Computed properties of ScTiFe2O6 (R3)

This crystal was modelled from TiFeO3 (R32; itself made from Fe2O3 by substitution) by replacing 50% of the Ti by Sc in an ordered pattern.

The geometry is from PBE (VASP, 520 eV cutoff) under symmetry constraints. Single-point runs followed with r2SCAN (GPAW). Values from the machine-learned potential MACE-MPA-0 follow a separate relaxation.

Computing times, on virtual CPUs of a shared server
Method | k-points | One run
PBE (VASP) | 7×7×7 | not given
r2SCAN (GPAW) | 7×7×7 | 18 min on 8 CPUs
MACE-MPA-0 | n/a | under 1 s on 1 CPU
One run is the wall time to compute the 10-atom cell from scratch, at fixed geometry with those k-points, plus any analysis of its bands, orbitals and charges, which differs between methods.

The density of states is a broadened average over interpolated bands, and can be 20% or more from the value at the Fermi level itself. The orbitals' densities at the program's own Fermi level add up to more than the PBE density of states. Two such values in three are over 10% too low, and some by half. PBE often misses the gap of magnetic compounds like this one. Bulk ScTiFe2O6 was computed with parallel spins. At its relaxed geometry under PBE, one antiparallel start ends about 60 meV per magnetic atom lower, so the moment, gap and stability given are not the ground state's.

Formation energy (eV/atom): PBE gives −2.272
Spin moment per atom (μB): PBE gives 0.90, r2SCAN gives 0.90
Volume per atom (Å³): PBE gives 10.91, MACE-MPA-0 gives 11.27
Bulk modulus (GPa): MACE-MPA-0 gives 159
Density of states within 0.4 eV of E_F (states/eV per atom): PBE gives 0.40, r2SCAN gives 0.29

It has no band gap in PBE, and the states at the Fermi level are mainly Fe d.

At 0 K, MACE-MPA-0 finds no imaginary vibration in a supercell of 80 atoms. Its PBE energy of mixing from TiFeO3 and ScFeO3 in the R32 structure is −32 meV/atom.

The crystal is trigonal (R3). Its primitive cell in extended XYZ format, in Å:
10
Lattice="2.5905 1.4956 4.6924 -2.5905 1.4956 4.6924 0 -2.9912 4.6924" pbc="T T T"
O -0.701 1.537 9.362
O -0.981 -1.376 9.362
O 0.75 -1.354 7.068
O -1.547 0.028 7.068
O 0.797 1.326 7.068
O 1.682 -0.162 9.362
Sc 0 0 5.556
Ti 0 0 8.495
Fe 0 0 1.501
Fe 0 0 12.584